Relaxed structures: SnSe5

Sheets with different numbers of (100) layers were taken from layered SnSe5, stacked as in the bulk. Each sheet stands free in vacuum, and its atoms and in-plane lattice relaxed.

A sheet of SnSe5 (C2/m), 1 layer, relaxed in HSE06+D3 (VASP):
6
Lattice="6.4308 0 0 0 3.7631 0 0 0 16.258" pbc="T T F"
Se 2.198 0 6.575
Se 5.336 1.882 6.56
Sn 0 0 8.129
Se 3.215 1.882 8.129
Se 4.233 0 9.683
Se 1.095 1.882 9.698

A sheet of SnSe5 (C2/m), 1 layer, relaxed in rVV10 (our DFT code):
6
Lattice="6.5843 0 0 0 3.8728 0 0 0 16.258" pbc="T T F"
Se 2.243 0 6.519
Se 5.478 1.936 6.506
Sn 0 0 8.129
Se 3.292 1.936 8.129
Se 4.341 0 9.739
Se 1.106 1.936 9.752

A sheet of SnSe5 (C2/m), 1 layer, relaxed in r2SCAN+D3(BJ) (our DFT code):
6
Lattice="6.4574 0 0 0 3.7928 0 0 0 16.258" pbc="T T F"
Se 5.371 1.896 6.547
Se 2.198 0 6.56
Sn 0 0 8.129
Se 3.229 1.896 8.129
Se 4.26 0 9.698
Se 1.086 1.896 9.711

A sheet of SnSe5 (C2/m), 2 layers, relaxed in HSE06+D3 (VASP):
12
Lattice="6.426 0 0 0 3.7654 0 0 0 22.3689" pbc="T T F"
Se 2.22 0 6.479
Se 5.36 1.883 6.47
Sn 0.028 0 8.041
Se 3.24 1.883 8.031
Se 4.248 0 9.585
Se 1.124 1.883 9.609
Se 0.057 0 12.76
Se 3.359 1.883 12.784
Se 4.366 0 14.337
Sn 1.153 1.883 14.328
Se 2.246 0 15.899
Se 5.386 1.883 15.89

A sheet of SnSe5 (C2/m), 2 layers, relaxed in rVV10 (our DFT code):
12
Lattice="6.5931 0 0 0 3.8876 0 0 0 22.3689" pbc="T T F"
Se 2.254 0 6.52
Se 5.503 1.944 6.515
Sn 0.015 0 8.133
Se 3.309 1.944 8.133
Se 4.344 0 9.746
Se 1.13 1.944 9.768
Se 0.081 0 12.601
Se 3.46 1.944 12.623
Se 4.496 0 14.236
Sn 1.196 1.944 14.236
Se 5.55 1.944 15.849
Se 2.301 0 15.854

A sheet of SnSe5 (C2/m), 2 layers, relaxed in r2SCAN+D3(BJ) (our DFT code):
12
Lattice="6.4547 0 0 0 3.7965 0 0 0 22.3689" pbc="T T F"
Se 2.221 0 6.513
Se 5.402 1.898 6.506
Sn 0.029 0 8.088
Se 3.256 1.898 8.082
Se 4.277 0 9.653
Se 1.12 1.898 9.673
Se 0.066 0 12.696
Se 3.363 1.898 12.716
Se 4.385 0 14.286
Sn 1.156 1.898 14.281
Se 2.239 0 15.863
Se 5.419 1.898 15.856

A sheet of SnSe5 (C2/m), 4 layers, relaxed in HSE06+D3 (VASP):
24
Lattice="6.4244 0 0 0 3.7672 0 0 0 34.5906" pbc="T T F"
Se 5.422 1.884 6.345
Se 2.281 0 6.354
Sn 0.09 0 7.915
Se 3.302 1.884 7.905
Se 4.308 0 9.457
Se 1.185 1.884 9.481
Se 0.119 0 12.607
Se 3.414 1.884 12.623
Se 4.427 0 14.173
Sn 1.215 1.884 14.175
Se 2.309 0 15.742
Se 5.437 1.884 15.725
Se 1.231 1.884 18.849
Se 4.528 0 18.866
Sn 2.326 0 20.416
Se 5.538 1.884 20.418
Se 0.126 0 21.968
Se 3.422 1.884 21.983
Se 2.355 0 25.109
Se 5.657 1.884 25.133
Se 0.239 0 26.686
Sn 3.451 1.884 26.676
Se 4.543 0 28.246
Se 1.259 1.884 28.236

A sheet of SnSe5 (C2/m), 4 layers, relaxed in rVV10 (our DFT code):
24
Lattice="6.6108 0 0 0 3.9005 0 0 0 34.5906" pbc="T T F"
Se 2.341 0 6.608
Se 5.602 1.95 6.604
Sn 0.097 0 8.218
Se 3.401 1.95 8.217
Se 4.438 0 9.825
Se 1.214 1.95 9.848
Se 0.133 0 12.646
Se 3.51 1.95 12.661
Se 4.555 0 14.272
Sn 1.249 1.95 14.272
Se 2.365 0 15.898
Se 5.599 1.95 15.884
Se 4.655 0 18.707
Se 1.278 1.95 18.693
Sn 2.394 0 20.318
Se 5.699 1.95 20.318
Se 0.133 0 21.93
Se 3.51 1.95 21.945
Se 2.429 0 24.743
Se 5.816 1.95 24.765
Se 0.243 0 26.374
Sn 3.546 1.95 26.373
Se 4.652 0 27.987
Se 1.302 1.95 27.982

A sheet of SnSe5 (C2/m), 4 layers, relaxed in r2SCAN+D3(BJ) (our DFT code):
24
Lattice="6.4535 0 0 0 3.7985 0 0 0 34.5906" pbc="T T F"
Se 2.28 0 6.442
Se 5.461 1.899 6.435
Sn 0.089 0 8.018
Se 3.315 1.899 8.011
Se 4.335 0 9.582
Se 1.179 1.899 9.601
Se 0.133 0 12.618
Se 3.422 1.899 12.632
Se 4.448 0 14.203
Sn 1.221 1.899 14.203
Se 2.309 0 15.787
Se 5.473 1.899 15.773
Se 4.537 0 18.817
Se 1.248 1.899 18.803
Sn 2.336 0 20.388
Se 5.562 1.899 20.388
Se 0.134 0 21.958
Se 3.424 1.899 21.972
Se 2.378 0 24.989
Se 5.675 1.899 25.009
Se 0.242 0 26.58
Sn 3.468 1.899 26.573
Se 1.276 1.899 28.148
Se 4.549 0 28.156
